Relaxed structures: Ti5VC3N3

One point defect at a time was put into Ti5VC3N3: C vacancy (next to 5 Ti and 1 V); N vacancy (next to 5 Ti and 1 V); Ti vacancy (next to 1 C and 5 N). The perfect cell has 24 atoms. Its lattice was held, and the atoms relaxed.

Ti5VC3N3 (Pm), relaxed in r2SCAN:
{"group": "Pm", "cell": {"a": 4.247, "b": 4.244, "c": 6.745, "beta": 108.35}, "sites": [["C", "1a", 0.5005, 0, 0.001], ["C", "1b", 0.0008, 0.5, 0.0015], ["C", "1b", 0.667, 0.5, 0.3341], ["N", "1a", 0.168, 0, 0.3361], ["N", "1a", 0.8328, 0, 0.6655], ["N", "1b", 0.3321, 0.5, 0.664], ["Ti", "1a", 0.0021, 0, 0.0042], ["Ti", "1a", 0.3376, 0, 0.6749], ["Ti", "1b", 0.1661, 0.5, 0.3322], ["Ti", "1b", 0.5006, 0.5, 0.0013], ["Ti", "1b", 0.8321, 0.5, 0.6643], ["V", "1a", 0.6603, 0, 0.321]]}

Ti5VC3N3 (Pm), relaxed in PBEsol:
{"group": "Pm", "cell": {"a": 4.217, "b": 4.215, "c": 6.691, "beta": 108.37}, "sites": [["C", "1a", 0.5009, 0, 0.0019], ["C", "1b", 0.0007, 0.5, 0.0014], ["C", "1b", 0.6668, 0.5, 0.3336], ["N", "1a", 0.1679, 0, 0.3359], ["N", "1a", 0.8325, 0, 0.6649], ["N", "1b", 0.3323, 0.5, 0.6645], ["Ti", "1a", 0.0018, 0, 0.0036], ["Ti", "1a", 0.3366, 0, 0.6728], ["Ti", "1b", 0.1663, 0.5, 0.3327], ["Ti", "1b", 0.5001, 0.5, 0.0002], ["Ti", "1b", 0.8325, 0.5, 0.665], ["V", "1a", 0.6617, 0, 0.3236]]}

A neutral C vacancy (next to 5 Ti and 1 V) in Ti5VC3N3 (Pm), 24-atom cell, relaxed in r2SCAN:
23
Lattice="-4.2443 4.2469 0 4.2443 4.2469 0 0 -2.1235 -6.402" pbc="T T T"
Ti -2.11 2.121 -4.28
N 0 2.137 -4.271
Ti 2.11 2.121 -4.28
N -2.105 4.246 -4.256
N 2.105 4.246 -4.256
N 0 6.349 -4.283
Ti 0 0.005 -4.25
Ti 0 4.235 -4.13
V 0 6.354 -2.288
N 0 -0.013 -2.138
C -2.15 2.124 -2.122
V 0 2.145 -2.137
C 2.15 2.124 -2.122
Ti -2.155 4.248 -2.109
Ti 2.155 4.248 -2.109
N 0 4.267 -2.128
Ti 0 0.055 -0.001
Ti -2.059 2.125 -0.004
C 0 2.125 -0.009
Ti 2.059 2.125 -0.004
C -2.122 4.248 -0.002
Ti 0 4.192 -0.024
C 2.122 4.248 -0.002

A neutral C vacancy (next to 5 Ti and 1 V) in Ti5VC3N3 (Pm), 24-atom cell, relaxed in PBEsol:
23
Lattice="-4.2155 4.2175 0 4.2155 4.2175 0 0 -2.1087 -6.3505" pbc="T T T"
Ti -2.049 0.001 -6.348
Ti 2.049 0.001 -6.348
Ti 0 0.005 -4.214
Ti -2.096 2.107 -4.249
N 0 2.121 -4.233
Ti 2.096 2.107 -4.249
N -2.091 4.216 -4.224
N 2.091 4.216 -4.224
N 0 6.305 -4.248
Ti 0 4.204 -4.095
V 0 6.32 -2.273
N 0 -0.013 -2.118
C -2.135 2.11 -2.102
V 0 2.121 -2.125
C 2.135 2.11 -2.102
Ti -2.134 4.218 -2.097
N 0 4.238 -2.106
Ti 2.134 4.218 -2.097
Ti 0 0.052 -0.001
C 0 2.109 -0.014
C -2.107 4.218 -0.003
Ti 0 4.165 -0.019
C 2.107 4.218 -0.003

A neutral N vacancy (next to 5 Ti and 1 V) in Ti5VC3N3 (Pm), 24-atom cell, relaxed in r2SCAN:
23
Lattice="-4.2443 4.2469 0 4.2443 4.2469 0 0 -2.1235 -6.402" pbc="T T T"
Ti -2.118 0 -6.392
Ti 2.118 0 -6.392
Ti 0 0.072 -4.282
Ti -2.025 2.124 -4.259
N 0 2.122 -4.254
Ti 2.025 2.124 -4.259
N -2.123 4.247 -4.25
Ti 0 4.174 -4.281
N 2.123 4.247 -4.25
C -2.146 2.123 -2.154
C 2.146 2.123 -2.154
N 0 4.263 -2.158
N 0 -0.018 -2.149
V 0 2.106 -2.07
Ti -2.1 4.248 -2.135
Ti 2.1 4.248 -2.135
V 0 6.383 -2.003
Ti 0 0.006 -0.121
Ti 0 4.244 -0.056
C 0 2.117 -0.001
C -2.132 4.248 -0.002
C 2.132 4.248 -0.002
C 0 6.381 -0.002

A neutral N vacancy (next to 5 Ti and 1 V) in Ti5VC3N3 (Pm), 24-atom cell, relaxed in PBEsol:
23
Lattice="-4.2155 4.2175 0 4.2155 4.2175 0 0 -2.1087 -6.3505" pbc="T T T"
Ti -2.103 0 -6.335
Ti 2.103 0 -6.335
Ti 0 0.075 -4.241
Ti -2.013 2.109 -4.227
N 0 2.107 -4.218
Ti 2.013 2.109 -4.227
Ti 0 4.141 -4.239
N -2.108 4.217 -4.219
N 2.108 4.217 -4.219
N 0 -0.019 -2.131
C -2.131 2.108 -2.134
V 0 2.101 -2.064
C 2.131 2.108 -2.134
Ti -2.09 4.218 -2.123
N 0 4.233 -2.138
Ti 2.09 4.218 -2.123
V 0 6.33 -1.99
Ti 0 0.006 -0.12
Ti 0 4.214 -0.053
C 0 2.102 -0.007
C -2.12 4.219 0
C 2.12 4.219 0
C 0 6.337 -0.004

A neutral Ti vacancy (next to 1 C and 5 N) in Ti5VC3N3 (Pm), 24-atom cell, relaxed in r2SCAN:
23
Lattice="-4.2443 4.2469 0 4.2443 4.2469 0 0 -2.1235 -6.402" pbc="T T T"
C -2.131 2.125 -6.39
C 2.131 2.125 -6.39
Ti -2.106 4.249 -6.388
Ti 2.106 4.249 -6.388
Ti 0 6.347 -6.389
Ti 0 2.151 -6.293
Ti 0 -0.002 -4.259
N 0 6.45 -4.271
Ti -2.141 2.123 -4.248
N 0 2.065 -4.239
Ti 2.141 2.123 -4.248
N -2.213 4.245 -4.23
N 2.213 4.245 -4.23
V 0 2.265 -2.151
Ti -2.131 4.245 -2.179
Ti 2.131 4.245 -2.179
N 0 0.021 -2.147
C -2.124 2.119 -2.141
C 2.124 2.119 -2.141
N 0 4.242 -2.096
V 0 6.185 -2.141
C 0 6.369 -0.146
C 0 2.139 -0.038

A neutral Ti vacancy (next to 1 C and 5 N) in Ti5VC3N3 (Pm), 24-atom cell, relaxed in PBEsol:
23
Lattice="-4.2155 4.2175 0 4.2155 4.2175 0 0 -2.1087 -6.3505" pbc="T T T"
C -2.114 2.11 -6.345
Ti 0 2.134 -6.256
C 2.114 2.11 -6.345
Ti -2.091 4.219 -6.33
Ti 2.091 4.219 -6.33
Ti 0 6.304 -6.335
Ti 0 -0.002 -4.227
Ti -2.121 2.108 -4.216
N 0 2.061 -4.2
Ti 2.121 2.108 -4.216
N -2.187 4.216 -4.2
N 2.187 4.216 -4.2
N 0 6.391 -4.228
Ti -2.112 4.216 -2.158
Ti 2.112 4.216 -2.158
N 0 0.014 -2.128
C -2.108 2.105 -2.119
C 2.108 2.105 -2.119
V 0 2.234 -2.14
N 0 4.215 -2.09
V 0 6.169 -2.139
C 0 6.326 -0.12
C 0 2.12 -0.035
